Relaxed structures: TaCo3

In TaCo3, every Co atom was replaced by Al, Ni, Cu or Pt. Each began in the structure of TaCo3, and the atoms and the lattice relaxed within its symmetry.

TaCo3 (Pm-3m), relaxed in rev-vdW-DF2 (VASP):
{"group": "Pm-3m", "cell": {"a": 3.61}, "sites": [["Co", "3c", 0, 0.5, 0.5], ["Ta", "1a", 0, 0, 0]]}

TaCo3 (Pm-3m), relaxed in OFR2 (VASP):
{"group": "Pm-3m", "cell": {"a": 3.589}, "sites": [["Co", "3c", 0, 0.5, 0.5], ["Ta", "1a", 0, 0, 0]]}

TaCo3 (Pm-3m), relaxed in LAK (VASP):
{"group": "Pm-3m", "cell": {"a": 3.656}, "sites": [["Co", "3c", 0, 0.5, 0.5], ["Ta", "1a", 0, 0, 0]]}

TaAl3 (Pm-3m), relaxed in rev-vdW-DF2 (VASP):
{"group": "Pm-3m", "cell": {"a": 3.987}, "sites": [["Al", "3c", 0, 0.5, 0.5], ["Ta", "1a", 0, 0, 0]]}

TaAl3 (Pm-3m), relaxed in OFR2 (VASP):
{"group": "Pm-3m", "cell": {"a": 3.961}, "sites": [["Al", "3c", 0, 0.5, 0.5], ["Ta", "1a", 0, 0, 0]]}

TaAl3 (Pm-3m), relaxed in LAK (VASP):
{"group": "Pm-3m", "cell": {"a": 3.992}, "sites": [["Al", "3c", 0, 0.5, 0.5], ["Ta", "1a", 0, 0, 0]]}

TaAl3 (Pm-3m), relaxed in HSE12 (our DFT code):
{"group": "Pm-3m", "cell": {"a": 3.97}, "sites": [["Al", "3c", 0, 0.5, 0.5], ["Ta", "1a", 0, 0, 0]]}

TaNi3 (Pm-3m), relaxed in rev-vdW-DF2 (VASP):
{"group": "Pm-3m", "cell": {"a": 3.661}, "sites": [["Ni", "3c", 0, 0.5, 0.5], ["Ta", "1a", 0, 0, 0]]}

TaNi3 (Pm-3m), relaxed in OFR2 (VASP):
{"group": "Pm-3m", "cell": {"a": 3.638}, "sites": [["Ni", "3c", 0, 0.5, 0.5], ["Ta", "1a", 0, 0, 0]]}

TaNi3 (Pm-3m), relaxed in LAK (VASP):
{"group": "Pm-3m", "cell": {"a": 3.709}, "sites": [["Ni", "3c", 0, 0.5, 0.5], ["Ta", "1a", 0, 0, 0]]}

TaNi3 (Pm-3m), relaxed in HSE12 (our DFT code):
{"group": "Pm-3m", "cell": {"a": 3.635}, "sites": [["Ni", "3c", 0, 0.5, 0.5], ["Ta", "1a", 0, 0, 0]]}

TaCu3 (Pm-3m), unstable to distortion according to a learned potential, relaxed in rev-vdW-DF2 (VASP):
{"group": "Pm-3m", "cell": {"a": 3.796}, "sites": [["Cu", "3c", 0, 0.5, 0.5], ["Ta", "1a", 0, 0, 0]]}

TaCu3 (Pm-3m), unstable to distortion according to a learned potential, relaxed in OFR2 (VASP):
{"group": "Pm-3m", "cell": {"a": 3.764}, "sites": [["Cu", "3c", 0, 0.5, 0.5], ["Ta", "1a", 0, 0, 0]]}

TaCu3 (Pm-3m), unstable to distortion according to a learned potential, relaxed in LAK (VASP):
{"group": "Pm-3m", "cell": {"a": 3.843}, "sites": [["Cu", "3c", 0, 0.5, 0.5], ["Ta", "1a", 0, 0, 0]]}

TaPt3 (Pm-3m), relaxed in rev-vdW-DF2 (VASP):
{"group": "Pm-3m", "cell": {"a": 3.979}, "sites": [["Pt", "3c", 0, 0.5, 0.5], ["Ta", "1a", 0, 0, 0]]}

TaPt3 (Pm-3m), relaxed in OFR2 (VASP):
{"group": "Pm-3m", "cell": {"a": 3.957}, "sites": [["Pt", "3c", 0, 0.5, 0.5], ["Ta", "1a", 0, 0, 0]]}

TaPt3 (Pm-3m), relaxed in LAK (VASP):
{"group": "Pm-3m", "cell": {"a": 4.015}, "sites": [["Pt", "3c", 0, 0.5, 0.5], ["Ta", "1a", 0, 0, 0]]}

TaPt3 (Pm-3m), relaxed in HSE12 (our DFT code):
{"group": "Pm-3m", "cell": {"a": 3.957}, "sites": [["Pt", "3c", 0, 0.5, 0.5], ["Ta", "1a", 0, 0, 0]]}

TaCu3 (Pm-3m), held on the lattice of TaCo3, relaxed in r2SCAN (our DFT code):
{"group": "Pm-3m", "cell": {"a": 3.6}, "sites": [["Cu", "3c", 0, 0.5, 0.5], ["Ta", "1a", 0, 0, 0]]}

TaCu3 (Pm-3m), held on the lattice of TaCo3, relaxed in PBEsol (our DFT code):
{"group": "Pm-3m", "cell": {"a": 3.589}, "sites": [["Cu", "3c", 0, 0.5, 0.5], ["Ta", "1a", 0, 0, 0]]}

TaCu3 (Pm-3m), held on the lattice of TaCo3, relaxed in rev-vdW-DF2 (VASP):
{"group": "Pm-3m", "cell": {"a": 3.61}, "sites": [["Cu", "3c", 0, 0.5, 0.5], ["Ta", "1a", 0, 0, 0]]}

TaCu3 (Pm-3m), held on the lattice of TaCo3, relaxed in OFR2 (VASP):
{"group": "Pm-3m", "cell": {"a": 3.589}, "sites": [["Cu", "3c", 0, 0.5, 0.5], ["Ta", "1a", 0, 0, 0]]}

TaCu3 (Pm-3m), held on the lattice of TaCo3, relaxed in LAK (VASP):
{"group": "Pm-3m", "cell": {"a": 3.656}, "sites": [["Cu", "3c", 0, 0.5, 0.5], ["Ta", "1a", 0, 0, 0]]}

TaCu3 (Pm-3m), held on the lattice of TaCo3, relaxed in HSE06 (our DFT code):
{"group": "Pm-3m", "cell": {"a": 3.588}, "sites": [["Cu", "3c", 0, 0.5, 0.5], ["Ta", "1a", 0, 0, 0]]}

TaCu3 (Pm-3m), held on the lattice of TaCo3, relaxed in HSE12 (our DFT code):
{"group": "Pm-3m", "cell": {"a": 3.58}, "sites": [["Cu", "3c", 0, 0.5, 0.5], ["Ta", "1a", 0, 0, 0]]}
